Relaxed structures: SnO2

In SnO2, a fraction x of the Sn atoms was replaced by W. Every composition used one cell of 12 atoms with 4 of these sites, and the atoms and the lattice relaxed.

Sn3WO8 (Immm), relaxed in PBE (Quantum ESPRESSO):
{"group": "Immm", "cell": {"a": 6.584, "b": 6.804, "c": 6.835}, "sites": [["O", "4g", 0, 0.2057, 0], ["O", "4h", 0, 0.3056, 0.5], ["O", "8m", 0.2333, 0.5, 0.1869], ["Sn", "2c", 0, 0, 0.5], ["Sn", "4e", 0.2452, 0.5, 0.5], ["W", "2d", 0, 0.5, 0]]}

SnWO4 (I41md), relaxed in PBE (Quantum ESPRESSO):
{"group": "I4_1md", "cell": {"a": 6.964, "c": 6.825}, "sites": [["O", "8b", 0, 0.2941, 0.5371], ["O", "8b", 0, 0.3176, 0.9562], ["Sn", "4a", 0, 0, 0.0013], ["W", "4a", 0, 0, 0.512]]}

SnW3O8 (Immm), relaxed in PBE (Quantum ESPRESSO):
{"group": "Immm", "cell": {"a": 5.998, "b": 6.783, "c": 7.032}, "sites": [["O", "4i", 0, 0, 0.3157], ["O", "4j", 0, 0.5, 0.2208], ["O", "8n", 0.2399, 0.2937, 0.5], ["Sn", "2a", 0, 0, 0], ["W", "2b", 0, 0.5, 0.5], ["W", "4f", 0.2234, 0.5, 0]]}
